Relaxed structures from a DFT study of La on Sb's site in Sb2Te3 (R-3m)

They can include metastable forms and reference structures, such as a clean host or a free molecule. Learned potentials proposed many of the starting structures, and made any amorphous part.

A periodic cell (LaSb19Te30), relaxed in r2SCAN+rVV10:
50
Lattice="10.7161 -3.7122 0 -4.2864 2.4748 -10.3073 0 14.8487 0" pbc="T T T"
Te -0.005 9.895 -10.295
La 2.161 1.237 -8.363
Sb -2.165 8.648 -8.366
Sb 2.124 8.672 -8.37
Sb 6.435 8.654 -8.352
Sb 6.441 1.196 -8.268
Sb 0.001 4.988 -8.299
Sb 4.278 4.962 -8.328
Sb -0.03 12.368 -8.299
Sb 4.301 12.356 -8.31
Sb -2.145 16.079 -8.33
Te 4.282 7.457 -6.679
Te -2.116 3.723 -6.569
Te 6.407 3.732 -6.63
Te 2.113 3.904 -6.581
Te -0.048 7.482 -6.647
Te -2.189 11.119 -6.642
Te 2.123 11.148 -6.633
Te 6.401 11.115 -6.646
Te -0.135 14.8 -6.579
Te 4.4 -0.053 -6.525
Te 6.472 -1.252 -3.75
Te 0.023 2.46 -3.707
Te 4.314 2.472 -3.652
Te 8.593 2.472 -3.704
Te 2.175 6.224 -3.656
Te 6.444 6.156 -3.695
Te 0.014 9.897 -3.652
Te 4.298 9.895 -3.699
Te 8.597 9.86 -3.699
Te 2.158 13.577 -3.706
Sb 8.579 -2.478 -2.038
Sb 2.106 1.239 -1.988
Sb 6.441 1.246 -2.014
Sb 0.028 4.995 -2.003
Sb 8.565 4.95 -1.981
Sb 6.441 8.626 -2.024
Sb 0 12.385 -1.961
Sb 4.281 12.364 -2.039
Sb 4.278 4.954 -1.935
Sb 2.139 8.674 -1.949
Te -0.003 0.017 -0.006
Te 4.264 0.011 -0.011
Te 8.603 0.012 -0.018
Te 2.125 3.723 -0.022
Te 6.424 3.703 -0.014
Te -0.002 7.43 -0.029
Te 8.563 7.418 -0.003
Te 6.442 11.106 -0.046
Te 2.159 11.168 -0.007

A periodic cell (LaSb37Te57), relaxed in r2SCAN+rVV10:
95
Lattice="-4.2864 9.8991 -10.3073 -15.0026 3.7122 0 -4.2864 12.3739 10.3073" pbc="T T T"
Sb -17.161 12.366 -8.331
Sb -12.87 12.356 -8.345
Sb -8.584 12.368 -8.332
Te -15.002 11.139 -6.652
Te -10.715 11.14 -6.651
Te -12.884 14.806 -6.659
Te -4.287 7.423 -6.647
Te -6.433 11.125 -6.646
Te -17.152 14.841 -6.649
Te -8.569 14.828 -6.623
Te -12.882 17.318 -3.685
Te -10.716 6.192 -3.631
Te -6.442 6.188 -3.648
Te -17.138 9.907 -3.639
Te -12.858 9.906 -3.612
Te -8.58 9.895 -3.645
Te -4.292 9.909 -3.641
Te -15.004 13.607 -3.618
Te -10.735 13.616 -3.645
Te -6.427 13.632 -3.643
Te -17.153 17.323 -3.611
Te -8.561 17.324 -3.63
Sb -4.282 4.922 -1.996
Sb -12.852 4.959 -1.956
Sb -6.422 8.669 -1.963
Sb -17.132 12.376 -1.971
Sb -8.601 12.406 -1.997
Sb -19.289 16.108 -1.965
Sb -12.854 19.814 -1.97
Sb -8.564 19.805 -1.954
Sb -8.568 4.958 -1.942
Sb -14.994 8.676 -1.922
Sb -10.702 8.669 -1.941
Sb -12.851 12.378 -1.922
Sb -14.972 16.108 -1.948
Sb -10.711 16.106 -1.949
Sb -6.416 16.098 -1.933
Sb -17.131 19.805 -1.909
Te -10.719 3.708 0.007
Te -6.429 3.715 0.015
Te -2.148 3.712 0.014
Te -12.862 7.425 0.012
Te -8.57 7.422 0.03
Te -4.296 7.402 -0.006
Te -10.705 11.136 0.019
Te -6.456 11.143 -0.003
Te -15.015 11.161 0.027
Te -12.842 14.846 0.026
Te -17.133 14.863 0.021
Te -8.582 14.862 -0.004
Te -19.285 18.558 0.031
Te -14.979 18.571 0.039
Te -10.726 18.565 0
Te -21.433 22.278 0.017
Te -17.142 22.269 0.014
Te -12.852 22.27 0.003
Te -8.574 22.264 0.005
Sb -15.02 6.157 1.969
Sb -10.739 6.169 1.957
Sb -6.468 6.166 2.035
Sb -17.132 9.878 2.011
Sb -12.875 9.894 1.954
Sb -8.6 9.871 2.022
La -4.304 9.887 1.983
Sb -14.989 13.58 2.043
Sb -10.713 13.613 1.976
Sb -6.432 13.637 2.017
Sb -12.88 17.307 1.976
Sb -8.603 17.324 1.97
Sb -17.155 17.358 2.028
Sb -19.3 21.038 1.975
Sb -14.994 21.033 1.978
Sb -10.734 21.021 1.98
Te -14.989 8.621 3.645
Te -10.76 8.66 3.638
Te -12.818 12.37 3.669
Te -8.573 12.375 3.678
Te -14.988 16.091 3.695
Te -10.713 16.088 3.666
Te -6.454 16.125 3.659
Te -19.284 16.267 3.741
Te -17.121 19.841 3.671
Te -12.853 19.793 3.669
Te -6.573 8.569 3.808
Te -16.998 12.287 3.757
Te -14.962 11.113 6.716
Te -10.726 11.14 6.677
Te -6.426 11.15 6.674
Te -17.146 14.849 6.665
Te -8.573 14.843 6.658
Te -12.863 14.855 6.676
Te -19.289 18.612 6.703
Sb -14.993 13.614 8.356
Sb -10.714 13.619 8.359
Sb -6.414 13.621 8.369

A periodic cell (LaSb37Te57), relaxed in r2SCAN+rVV10:
95
Lattice="-4.2864 9.8991 -10.3073 -15.0026 3.7122 0 -4.2864 12.3739 10.3073" pbc="T T T"
Sb -17.152 12.372 -8.309
Sb -12.863 12.367 -8.32
Sb -8.582 12.374 -8.314
Te -4.294 7.427 -6.611
Te -15.007 11.145 -6.609
Te -10.723 11.144 -6.608
Te -6.437 11.131 -6.612
Te -17.157 14.843 -6.607
Te -12.885 14.818 -6.612
Te -8.577 14.84 -6.589
Te -10.712 6.192 -3.666
Te -6.435 6.191 -3.678
Te -17.136 9.911 -3.672
Te -12.856 9.906 -3.653
Te -8.575 9.896 -3.68
Te -4.285 9.905 -3.674
Te -15.003 13.607 -3.661
Te -10.73 13.617 -3.678
Te -6.415 13.617 -3.679
Te -17.147 17.322 -3.658
Te -8.568 17.319 -3.671
Te -12.889 17.307 -3.646
Sb -8.574 4.95 -1.961
Sb -4.288 4.92 -2.01
Sb -12.859 4.951 -1.977
Sb -10.712 8.666 -1.96
Sb -6.432 8.666 -1.98
Sb -17.139 12.378 -1.977
Sb -8.601 12.399 -2.013
Sb -19.286 16.098 -1.976
Sb -14.967 16.107 -1.972
Sb -6.425 16.091 -1.957
Sb -12.866 19.805 -1.969
Sb -8.575 19.798 -1.981
Sb -15 8.673 -1.94
Sb -12.861 12.374 -1.943
Sb -10.716 16.091 -1.948
Sb -17.137 19.798 -1.937
Te -10.719 3.71 0.009
Te -6.43 3.703 0.009
Te -2.147 3.708 0.014
Te -12.858 7.425 0.014
Te -8.574 7.42 0.025
Te -4.3 7.405 -0.002
Te -10.717 11.143 0.013
Te -6.456 11.146 0.002
Te -15.01 11.161 0.032
Te -17.141 14.859 0.017
Te -12.848 14.851 0.026
Te -8.571 14.856 -0.001
Te -19.284 18.561 0.027
Te -14.983 18.563 0.033
Te -10.721 18.563 0.005
Te -21.43 22.275 0.01
Te -17.142 22.272 0.011
Te -12.85 22.279 0.005
Te -8.572 22.264 0.001
Sb -15.011 6.168 1.987
Sb -10.73 6.177 1.984
Sb -6.461 6.171 2.035
Sb -17.124 9.888 2.031
Sb -12.862 9.896 1.98
Sb -8.597 9.874 2.034
La -4.294 9.898 2.011
Sb -14.984 13.592 2.048
Sb -10.704 13.614 1.994
Sb -6.426 13.639 2.034
Sb -12.871 17.314 1.994
Sb -8.593 17.33 1.985
Sb -17.149 17.356 2.034
Sb -19.295 21.049 1.993
Sb -14.991 21.041 1.994
Sb -10.724 21.031 1.993
Te -14.993 8.625 3.69
Te -10.757 8.656 3.694
Te -12.819 12.375 3.701
Te -8.575 12.371 3.719
Te -14.999 16.095 3.728
Te -10.713 16.087 3.7
Te -6.454 16.122 3.692
Te -17.125 19.842 3.699
Te -12.855 19.801 3.699
Te -6.595 8.563 3.787
Te -17.001 12.29 3.787
Te -19.29 16.261 3.777
Te -10.716 11.132 6.639
Te -6.428 11.134 6.63
Te -17.14 14.848 6.621
Te -12.852 14.85 6.638
Te -8.569 14.842 6.625
Te -14.956 11.109 6.67
Te -19.284 18.618 6.671
Sb -14.997 13.607 8.334
Sb -10.717 13.612 8.342
Sb -6.421 13.614 8.349

A periodic cell (LaSb19Te30), relaxed in HSE06:
50
Lattice="10.7161 -3.7122 0 -4.2864 2.4748 -10.3073 0 14.8487 0" pbc="T T T"
Te -0.007 9.888 -10.304
La 2.158 1.232 -8.364
Sb -2.161 8.646 -8.379
Sb 2.126 8.67 -8.381
Sb 6.433 8.652 -8.359
Sb 6.453 1.188 -8.269
Sb 0.006 4.993 -8.303
Sb 4.283 4.97 -8.329
Sb 4.313 12.345 -8.317
Sb -0.036 12.357 -8.303
Sb -2.148 16.069 -8.341
Te 6.409 3.729 -6.664
Te -0.05 7.487 -6.676
Te 4.288 7.459 -6.705
Te -2.187 11.11 -6.677
Te 2.126 11.144 -6.668
Te 6.403 11.098 -6.678
Te 4.444 -0.085 -6.558
Te -2.105 3.724 -6.613
Te 2.123 3.939 -6.608
Te -0.168 14.769 -6.607
Te 6.477 -1.258 -3.694
Te 0.02 2.456 -3.682
Te 8.583 2.479 -3.672
Te 6.442 6.161 -3.664
Te 4.294 9.903 -3.662
Te 8.584 9.875 -3.651
Te 2.155 13.586 -3.669
Te 4.309 2.467 -3.639
Te 2.171 6.237 -3.624
Te 0.008 9.903 -3.632
Sb 8.58 -2.473 -2.012
Sb 2.101 1.251 -1.99
Sb 6.436 1.254 -2.01
Sb 0.033 5.002 -2.001
Sb 8.564 4.957 -1.976
Sb 6.436 8.624 -2.025
Sb -0.001 12.385 -1.953
Sb 4.279 12.364 -2.025
Sb 4.273 4.948 -1.922
Sb 2.124 8.679 -1.947
Te 0.004 0.013 -0.006
Te 4.265 0.015 -0.001
Te 8.604 0.014 -0.011
Te 2.126 3.724 -0.034
Te 6.426 3.708 -0.02
Te -0.001 7.431 -0.042
Te 8.564 7.417 -0.01
Te 6.44 11.109 -0.035
Te 2.156 11.169 -0.009

A periodic cell (LaSb19Te30), relaxed in DD-RSH-CAM:
50
Lattice="10.7161 -3.7122 0 -4.2864 2.4748 -10.3073 0 14.8487 0" pbc="T T T"
Te -0.007 9.892 -10.299
La 2.16 1.233 -8.357
Sb -2.163 8.648 -8.37
Sb 2.126 8.67 -8.371
Sb 6.433 8.652 -8.351
Sb 6.448 1.192 -8.259
Sb 0.004 4.99 -8.294
Sb 4.282 4.966 -8.323
Sb 4.308 12.349 -8.308
Sb -0.033 12.361 -8.294
Sb -2.147 16.075 -8.332
Te -0.051 7.485 -6.65
Te 4.284 7.456 -6.68
Te 6.402 11.103 -6.652
Te -2.109 3.724 -6.579
Te 6.408 3.731 -6.635
Te 2.12 3.925 -6.58
Te -2.187 11.111 -6.648
Te 2.124 11.143 -6.639
Te -0.155 14.784 -6.58
Te 4.427 -0.072 -6.525
Te 6.478 -1.257 -3.731
Te 0.02 2.457 -3.708
Te 4.312 2.469 -3.66
Te 8.588 2.475 -3.699
Te 2.175 6.238 -3.651
Te 6.442 6.156 -3.693
Te 0.009 9.903 -3.655
Te 4.295 9.902 -3.69
Te 8.589 9.87 -3.684
Te 2.157 13.582 -3.7
Sb 8.58 -2.475 -2.028
Sb 2.103 1.247 -1.997
Sb 6.438 1.25 -2.017
Sb 0.033 4.998 -2.009
Sb 8.564 4.955 -1.984
Sb 6.438 8.623 -2.032
Sb 2.128 8.679 -1.953
Sb -0.001 12.385 -1.961
Sb 4.28 12.365 -2.036
Sb 4.273 4.95 -1.933
Te 0.002 0.015 -0.005
Te 4.261 0.015 -0.008
Te 8.607 0.015 -0.017
Te 2.124 3.721 -0.026
Te 6.425 3.705 -0.018
Te -0.003 7.43 -0.037
Te 8.563 7.418 -0.006
Te 6.442 11.105 -0.044
Te 2.157 11.168 -0.007
